Relaxed structures: Ni5Cu6

Films of Ni5Cu6 were cut with (001) or (100) faces. Each has the bulk's composition, and bare surfaces. Indices refer to the conventional cell of the ordered crystal (C2/m). On the cubic axes of the simpler crystal in which Ni and Cu aren't told apart, (001) is of the type {320} and (100) is of the type {310}. The in-plane lattice was held at the bulk's, and all atoms relaxed.

Ni5Cu6 (C2/m), relaxed in r2SCAN (VASP):
{"group": "C2/m", "cell": {"a": 12.706, "b": 3.521, "c": 5.585, "beta": 105.55}, "sites": [["Cu", "4i", 0.0463, 0.5, 0.7309], ["Cu", "4i", 0.0914, 0, 0.4527], ["Cu", "4i", 0.1824, 0, 0.9112], ["Ni", "2a", 0, 0, 0], ["Ni", "4i", 0.137, 0.5, 0.1858], ["Ni", "4i", 0.2285, 0.5, 0.6323]]}

The (001) surface of Ni5Cu6 (C2/m), 10.7 Å film, relaxed in r2SCAN (VASP):
22
Lattice="3.5212 0 0 -1.7606 6.3529 0 0 0 23.2159" pbc="T T F"
Cu 1.761 4.381 6.567
Ni 1.761 1.989 7.064
Cu 0 5.865 7.45
Ni 0 3.393 7.91
Cu 0 0.956 8.404
Ni 1.761 4.884 8.91
Cu 1.761 2.425 9.423
Ni 0 6.34 9.909
Cu 0 3.882 10.365
Ni 0 1.412 10.903
Cu 1.761 5.349 11.341
Cu 1.761 2.886 11.875
Ni 1.761 0.471 12.313
Cu 0 4.353 12.851
Ni 0 1.895 13.307
Cu 1.761 5.81 13.793
Ni 1.761 3.352 14.306
Cu 1.761 0.927 14.812
Ni 0 4.843 15.306
Cu 0 2.371 15.766
Ni 1.761 6.246 16.152
Cu 1.761 3.855 16.649

The (001) surface of Ni5Cu6 (C2/m), 10.7 Å film, relaxed in PBEsol (VASP):
22
Lattice="3.5112 0 0 -1.7556 6.3321 0 0 0 23.2159" pbc="T T F"
Cu 1.756 4.361 6.587
Ni 1.756 1.976 7.08
Cu 0 5.842 7.461
Ni 0 3.378 7.924
Cu 0 0.949 8.413
Ni 1.756 4.867 8.923
Cu 1.756 2.416 9.429
Ni 0 6.319 9.916
Cu 0 3.87 10.371
Ni 0 1.407 10.904
Cu 1.756 5.333 11.345
Cu 1.756 2.876 11.871
Ni 1.756 0.469 12.312
Cu 0 4.339 12.845
Ni 0 1.889 13.3
Cu 1.756 5.793 13.787
Ni 1.756 3.341 14.293
Cu 1.756 0.928 14.803
Ni 0 4.83 15.292
Cu 0 2.367 15.755
Ni 1.756 6.232 16.136
Cu 1.756 3.848 16.629

The (100) surface of Ni5Cu6 (C2/m), 12.2 Å film, relaxed in r2SCAN (VASP):
22
Lattice="3.5212 0 0 0 5.585 0 0 0 24.6786" pbc="T T F"
Ni 0 4.463 6.65
Cu 1.761 0.55 7.071
Ni 0 2.225 7.623
Cu 1.761 3.852 8.12
Cu 0 0.021 8.734
Ni 1.761 1.694 9.265
Cu 0 3.35 9.845
Cu 1.761 5.049 10.395
Ni 0 1.119 10.958
Cu 1.761 2.806 11.509
Ni 0 4.525 12.083
Ni 1.761 0.568 12.596
Cu 0 2.287 13.17
Ni 1.761 3.973 13.721
Cu 0 0.043 14.284
Cu 1.761 1.743 14.833
Ni 0 3.399 15.414
Cu 1.761 5.071 15.945
Cu 0 1.241 16.559
Ni 1.761 2.867 17.056
Cu 0 4.542 17.608
Ni 1.761 0.629 18.028

The (100) surface of Ni5Cu6 (C2/m), 12.2 Å film, relaxed in PBEsol (VASP):
22
Lattice="3.5112 0 0 0 5.5628 0 0 0 24.6786" pbc="T T F"
Ni 0 4.466 6.666
Cu 1.756 0.572 7.086
Ni 0 2.234 7.631
Cu 1.756 3.856 8.134
Cu 0 0.039 8.746
Ni 1.756 1.7 9.275
Cu 0 3.346 9.849
Cu 1.756 5.039 10.403
Ni 0 1.122 10.965
Cu 1.756 2.8 11.51
Ni 0 4.508 12.081
Ni 1.756 0.564 12.598
Cu 0 2.272 13.169
Ni 1.756 3.951 13.714
Cu 0 0.033 14.276
Cu 1.756 1.727 14.83
Ni 0 3.372 15.404
Cu 1.756 5.033 15.932
Cu 0 1.217 16.545
Ni 1.756 2.838 17.047
Cu 0 4.5 17.592
Ni 1.756 0.607 18.013
